Relaxed structures: TaNbN2

Films of TaNbN2 with (100) faces were cut to different thicknesses. Each has the bulk's composition, and bare surfaces. Indices refer to the conventional cell of the ordered crystal (Imm2). On the hexagonal axes of the simpler crystal in which Nb and Ta aren't told apart, (100) is of the type {11-20}. The in-plane lattice was held at the bulk's, and all atoms relaxed.

The (100) surface of TaNbN2 (Imm2), 4.4 Å film, relaxed in PBEsol (Quantum ESPRESSO):
12
Lattice="5.7285 0 0 0 5.0732 0 0 0 15.9299" pbc="T T F"
Nb 0 2.596 6.563
Ta 2.864 2.705 6.608
N 1.418 4.131 6.633
N 4.311 4.131 6.633
Nb 2.864 0.008 7.965
N 1.423 1.676 7.965
N 4.306 1.676 7.965
Ta 0 5.024 7.965
Ta 2.864 2.705 9.322
N 1.418 4.131 9.297
N 4.311 4.131 9.297
Nb 0 2.596 9.367
